Computed properties of LiPt6Pd (P4/mmm)

The starting structure is that of LiAu3 (Pm-3m), with Au replaced by Pt and half of the Li replaced by Pd in one ordered arrangement.

How was it computed?
GPAW relaxed the cell in PBE, with GPAW's PBE PAW data sets, plane waves to 500 eV, Gaussian smearing of 0.1 eV. That geometry also served for rSCAN (VASP). A copy was also relaxed with the machine-learned potential PET-OMat-S and PBEsol (VASP).

Computing times, on virtual CPUs of a shared server
Method | k-points | One run
PBE (GPAW) | 9×9×5 | 2.4 min on 2 CPUs
PBEsol (VASP) | 9×9×5 | not given
rSCAN (VASP) | 9×9×5 | not given
PET-OMat-S | n/a | under 1 s on 1 CPU
One run is the wall time to compute the 8-atom cell from scratch, at fixed geometry with those k-points, plus any analysis of its bands, orbitals and charges, which differs between methods.

The density of states is a broadened average over interpolated bands, and can be 20% or more from the value at the Fermi level itself. The k-mesh alone can make changes of about 3% in the density of states, so its trend here is hardly resolved.

Where are the atoms?
Tetragonal, P4/mmm (No. 123), with a = 3.912 Å, c = 7.866 Å
Li 1b (0, 0, 1/2)
Pd 1a (0, 0, 0)
Pt 4i (0, 1/2, 0.258), 1c (1/2, 1/2, 0), 1d (1/2, 1/2, 1/2)

What is known of its stability?
At 0 K, PET-OMat-S finds no imaginary vibration in a supercell of 32 atoms.

What does the calculation predict?
Property | Method and value
Formation energy (eV/atom) | PBE gives −0.209, PET-OMat-S gives −0.235, PBEsol gives −0.207
Volume per atom (Å³) | PBE gives 15.04, PET-OMat-S gives 15.00, PBEsol gives 14.41
Bulk modulus (GPa) | PET-OMat-S gives 202
Density of states at E_F (states/eV per atom) | PBE gives 1.08, rSCAN gives 0.99, PBEsol gives 1.02

It has no band gap in PBE, and the states at the Fermi level are mainly Pt d.